Relaxed structures: WMn

In WMn, every W atom was replaced by Nb or Mo. Each began in the structure of WMn, and the atoms and the lattice relaxed within its symmetry.

MoMn (Cmmm), spin-polarized, relaxed in PBEsol (VASP):
{"group": "Cmmm", "cell": {"a": 3.068, "b": 4.237, "c": 4.064}, "sites": [["Mn", "2a", 0, 0, 0], ["Mo", "2c", 0, 0.5, 0.5]]}

NbMn (Cmmm), held on the lattice of WMn, spin-polarized, relaxed in PBEsol (VASP):
{"group": "Cmmm", "cell": {"a": 3.099, "b": 4.281, "c": 4.053}, "sites": [["Mn", "2a", 0, 0, 0], ["Nb", "2c", 0, 0.5, 0.5]]}
